Relaxed structures: Sr2CuO2Br2

Biaxial strain was applied to Sr2CuO2Br2 in the (100) plane. Positive strain is tensile. The atoms and the rest of the lattice relaxed, so that the only stress is the imposed one.

Sr2CuO2Br2 (I4/mmm), -2.4% biaxial strain in the (100) plane, relaxed in PBE+D3(BJ) (GPAW):
{"group": "Immm", "cell": {"a": 3.903, "b": 4.067, "c": 16.628}, "sites": [["Br", "4i", 0, 0, 0.1824], ["Cu", "2a", 0, 0, 0], ["O", "2b", 0, 0.5, 0.5], ["O", "2d", 0, 0.5, 0], ["Sr", "4i", 0, 0, 0.3992]]}

Sr2CuO2Br2 (I4/mmm), -1.2% biaxial strain in the (100) plane, relaxed in PBE+D3(BJ) (GPAW):
{"group": "Immm", "cell": {"a": 3.951, "b": 4.031, "c": 16.832}, "sites": [["Br", "4i", 0, 0, 0.1813], ["Cu", "2a", 0, 0, 0], ["O", "2b", 0, 0.5, 0.5], ["O", "2d", 0, 0.5, 0], ["Sr", "4i", 0, 0, 0.4002]]}

Sr2CuO2Br2 (I4/mmm), +1.2% biaxial strain in the (100) plane, relaxed in PBE+D3(BJ) (GPAW):
{"group": "Immm", "cell": {"a": 3.97, "b": 4.047, "c": 17.241}, "sites": [["Br", "4i", 0, 0, 0.1786], ["Cu", "2a", 0, 0, 0], ["O", "2b", 0, 0.5, 0.5], ["O", "2d", 0, 0.5, 0], ["Sr", "4i", 0, 0, 0.4023]]}

Sr2CuO2Br2 (I4/mmm), +2.4% biaxial strain in the (100) plane, relaxed in PBE+D3(BJ) (GPAW):
{"group": "Immm", "cell": {"a": 3.944, "b": 4.095, "c": 17.446}, "sites": [["Br", "4i", 0, 0, 0.1771], ["Cu", "2a", 0, 0, 0], ["O", "2b", 0, 0.5, 0.5], ["O", "2d", 0, 0.5, 0], ["Sr", "4i", 0, 0, 0.4034]]}

Sr2CuO2Br2 (I4/mmm), +2.4% biaxial strain in the (100) plane, other dimensions held, relaxed in PBE+D3(BJ) (GPAW):
{"group": "Immm", "cell": {"a": 3.999, "b": 4.095, "c": 17.446}, "sites": [["Br", "4i", 0, 0, 0.1764], ["Cu", "2a", 0, 0, 0], ["O", "2b", 0, 0.5, 0.5], ["O", "2d", 0, 0.5, 0], ["Sr", "4i", 0, 0, 0.4037]]}
